Relaxed structures: Fe2W

Shear strain was applied to Fe2W between [0001] and [1-100]. The strain is the decrease of the right angle between them, in hundredths of a radian. Only the atoms relaxed in the strained cells.

Fe2W (P63/mmc), +1.2% shear strain between [0001] and [1-100], spin-polarized, relaxed in PBEsol (GPAW) (doubtful):
{"group": "C2/m", "cell": {"a": 8.024, "b": 4.633, "c": 7.666, "beta": 90.69}, "sites": [["Fe", "2a", 0, 0, 0], ["Fe", "2c", 0, 0, 0.5], ["Fe", "4i", 0.1706, 0, 0.7508], ["Fe", "8j", 0.0853, 0.2559, 0.2504], ["W", "4i", 0.1665, 0.5, 0.9314], ["W", "4i", 0.1668, 0.5, 0.5686]]}

Fe2W (P63/mmc), +2.4% shear strain between [0001] and [1-100], spin-polarized, relaxed in PBEsol (GPAW) (doubtful):
{"group": "C2/m", "cell": {"a": 8.024, "b": 4.633, "c": 7.666, "beta": 91.38}, "sites": [["Fe", "2a", 0, 0, 0], ["Fe", "2c", 0, 0, 0.5], ["Fe", "4i", 0.1706, 0, 0.7516], ["Fe", "8j", 0.0854, 0.2559, 0.2508], ["W", "4i", 0.1662, 0.5, 0.9314], ["W", "4i", 0.167, 0.5, 0.5686]]}

Fe2W (P63/mmc), +3.6% shear strain between [0001] and [1-100], spin-polarized, relaxed in PBEsol (GPAW) (doubtful):
{"group": "C2/m", "cell": {"a": 8.025, "b": 4.633, "c": 7.667, "beta": 92.06}, "sites": [["Fe", "2a", 0, 0, 0], ["Fe", "2c", 0, 0, 0.5], ["Fe", "4i", 0.1705, 0, 0.7524], ["Fe", "8j", 0.0854, 0.2559, 0.2512], ["W", "4i", 0.166, 0.5, 0.9315], ["W", "4i", 0.1671, 0.5, 0.5686]]}
